Relaxed structures: HfZrCrN3

In HfZrCrN3, every Hf atom was replaced by Si, Ti, Nb or Mo. Each began in the structure of HfZrCrN3, and the atoms and the lattice relaxed within its symmetry.

TiZrCrN3 (P3m1), spin-polarized, relaxed in PBE:
{"group": "P3m1", "cell": {"a": 3.099, "c": 7.317}, "sites": [["Cr", "1a", 0, 0, 0.674], ["N", "1a", 0, 0, 0.1506], ["N", "1b", "1/3", "2/3", 0.8254], ["N", "1c", "2/3", "1/3", 0.5246], ["Ti", "1c", "2/3", "1/3", 0.987], ["Zr", "1b", "1/3", "2/3", 0.3383]]}

MoZrCrN3 (P3m1), spin-polarized, not the ground state, unstable to distortion according to a learned potential, relaxed in r2SCAN:
{"group": "P3m1", "cell": {"a": 3.125, "c": 7.397}, "sites": [["Cr", "1b", "1/3", "2/3", 0.3252], ["Mo", "1a", 0, 0, 0.9922], ["N", "1a", 0, 0, 0.4878], ["N", "1b", "1/3", "2/3", 0.8411], ["N", "1c", "2/3", "1/3", 0.1846], ["Zr", "1c", "2/3", "1/3", 0.6691]]}

MoZrCrN3 (P3m1), held on the lattice of HfZrCrN3, spin-polarized, relaxed in PBE:
{"group": "P3m1", "cell": {"a": 3.181, "c": 7.432}, "sites": [["Cr", "1a", 0, 0, 0.6791], ["Mo", "1b", "1/3", "2/3", 0.0059], ["N", "1a", 0, 0, 0.1561], ["N", "1b", "1/3", "2/3", 0.5116], ["N", "1c", "2/3", "1/3", 0.8125], ["Zr", "1c", "2/3", "1/3", 0.3348]]}
